Relaxed structures: PbSO3

One point defect at a time was put into PbSO3: O vacancy (site 1 of 2); Li interstitial. The perfect cell has 40 atoms. Its lattice was held, and the atoms relaxed.

A neutral O vacancy (site 1 of 2) in PbSO3 (P21/m), 40-atom cell, relaxed in r2SCAN:
39
Lattice="-2.7293 5.345 -6.1301 2.7293 5.345 6.1301 6.2975 0 -6.0591" pbc="T T T"
O 1.495 5.213 -8.079
Pb 3.873 6.798 -7.791
S 1.704 4.003 -7.156
O 3.211 3.951 -6.887
O 4.857 1.253 -5.299
O 0.376 6.716 -5.284
O 4.87 6.745 -5.292
S 6.414 1.179 -4.955
S 1.89 6.703 -5.044
S 6.378 6.712 -5.023
Pb -0.186 3.898 -4.433
Pb 4.234 3.982 -4.397
Pb 4.139 9.43 -4.395
O 2.08 2.587 -4.121
O 2.119 5.482 -4.133
O 6.573 5.479 -4.112
O 2.132 7.899 -4.103
O 6.641 7.902 -4.083
O 6.667 2.448 -3.986
O -0.303 2.798 -2.018
O 4.189 2.802 -1.956
O -0.313 5.209 -2.024
O -0.324 8.162 -1.97
O 4.208 5.215 -1.941
O 4.172 8.143 -1.945
Pb 2.116 6.695 -1.695
Pb 2.019 1.329 -1.555
Pb 6.636 6.72 -1.596
S -0.101 4.016 -1.084
S -0.074 9.375 -1.051
S 4.415 4.002 -1.024
O 1.405 4.007 -0.791
O 5.935 3.974 -0.755
O 1.442 9.368 -0.825
O 3.077 6.753 0.83
S 4.59 6.701 1.1
Pb 2.311 3.955 1.71
O 4.791 5.505 2.033
O 2.411 5.229 4.147

A neutral O vacancy (site 1 of 2) in PbSO3 (P21/m), 40-atom cell, relaxed in PBEsol:
39
Lattice="-2.7123 5.3243 -6.0981 2.7123 5.3243 6.0981 6.2492 0 -6.0235" pbc="T T T"
O 1.499 5.206 -8.042
Pb 3.823 6.768 -7.736
S 1.694 3.995 -7.105
O 3.21 3.936 -6.83
O 4.812 1.205 -5.28
O 0.346 6.679 -5.264
O 4.81 6.708 -5.278
S 1.872 6.675 -5.026
S 6.328 6.686 -5.006
S 6.38 1.159 -4.949
Pb -0.186 3.906 -4.418
Pb 4.217 3.972 -4.373
Pb 4.131 9.407 -4.38
O 2.064 2.582 -4.101
O 2.103 5.451 -4.107
O 6.524 5.452 -4.085
O 2.102 7.881 -4.084
O 6.576 7.887 -4.063
O 6.613 2.425 -3.972
O -0.301 2.778 -2.002
O -0.314 5.2 -2.011
O -0.309 8.119 -1.954
O 4.158 2.785 -1.94
O 4.182 5.209 -1.922
O 4.149 8.103 -1.924
Pb 2.08 6.669 -1.673
Pb 6.559 6.697 -1.586
Pb 1.975 1.334 -1.545
S -0.103 4.002 -1.063
S 4.383 3.988 -1
S -0.076 9.342 -1.031
O 1.414 3.996 -0.774
O 1.448 9.342 -0.793
O 5.913 3.958 -0.733
O 3.034 6.73 0.806
S 4.556 6.674 1.078
Pb 2.326 3.938 1.702
O 4.744 5.467 2.014
O 2.398 5.216 4.121

A neutral Li interstitial in PbSO3 (P21/m), 40-atom cell, relaxed in r2SCAN:
41
Lattice="-2.7293 5.345 -6.1301 2.7293 5.345 6.1301 6.2975 0 -6.0591" pbc="T T T"
O 4.026 5.481 -10.428
O 1.402 5.202 -7.846
Pb 3.395 6.681 -7.575
S 1.666 3.892 -7.076
O 3.174 3.918 -6.822
O 4.917 1.336 -5.362
S 6.434 1.336 -5.195
O 0.275 6.681 -5.058
S 1.808 6.681 -4.984
O 4.83 6.681 -4.964
S 6.353 6.681 -4.952
Pb -0.282 3.833 -4.536
Pb 4.268 4.067 -4.398
Pb 4.268 9.295 -4.398
O 6.756 2.537 -4.298
O 2.133 2.54 -4.075
O 2.14 5.473 -4.108
O 6.702 5.47 -4.06
O 2.14 7.89 -4.108
O 6.702 7.893 -4.06
Li -0.775 6.681 -3.384
O -0.325 5.24 -2.161
O -0.325 8.122 -2.161
O -0.306 2.83 -1.992
O 4.196 5.216 -2.014
O 4.196 8.146 -2.014
Pb 1.964 1.336 -1.663
O 4.131 2.816 -1.716
Pb 2.175 6.681 -1.711
Pb 6.664 6.681 -1.605
S -0.097 4.114 -1.152
S -0.097 9.248 -1.152
O 1.412 4.122 -0.879
S 4.396 4.126 -0.945
O 1.412 9.241 -0.879
O 5.903 4.099 -0.692
O 3.14 6.681 0.841
S 4.665 6.681 1.129
Pb 2.447 4.184 1.594
O 4.862 5.477 2.055
O 2.423 5.187 4.138

A neutral Li interstitial in PbSO3 (P21/m), 40-atom cell, relaxed in PBEsol:
41
Lattice="-2.7123 5.3243 -6.0981 2.7123 5.3243 6.0981 6.2492 0 -6.0235" pbc="T T T"
O 3.938 5.458 -10.245
O 1.416 5.205 -7.927
Pb 3.469 6.655 -7.47
S 1.668 3.952 -7.044
O 3.182 4.011 -6.763
O 4.819 1.331 -5.255
O 4.745 6.655 -5.208
S 6.344 1.331 -5.075
O 0.289 6.655 -5.097
S 1.829 6.655 -4.965
S 6.279 6.655 -5.033
Pb -0.28 3.799 -4.509
Pb 4.234 3.996 -4.352
Pb 4.234 9.315 -4.352
O 2.116 2.541 -4.088
O 6.651 2.529 -4.147
O 2.133 5.439 -4.083
O 6.541 5.444 -4.102
O 2.133 7.872 -4.083
O 6.541 7.866 -4.102
Li -0.693 6.655 -3.368
O -0.332 5.243 -2.076
O -0.332 8.068 -2.076
O -0.297 2.81 -1.988
O 4.217 5.206 -1.941
O 4.217 8.105 -1.941
O 4.128 2.782 -1.829
Pb 1.94 1.331 -1.643
Pb 2.156 6.655 -1.644
Pb 6.575 6.655 -1.63
S -0.095 4.076 -1.102
S -0.095 9.235 -1.102
S 4.38 4.034 -0.946
O 1.426 4.087 -0.834
O 1.426 9.224 -0.834
O 5.895 3.976 -0.664
O 3.095 6.655 0.798
S 4.637 6.655 1.075
Pb 2.433 4.187 1.589
O 4.828 5.445 2.01
O 2.415 5.176 4.11
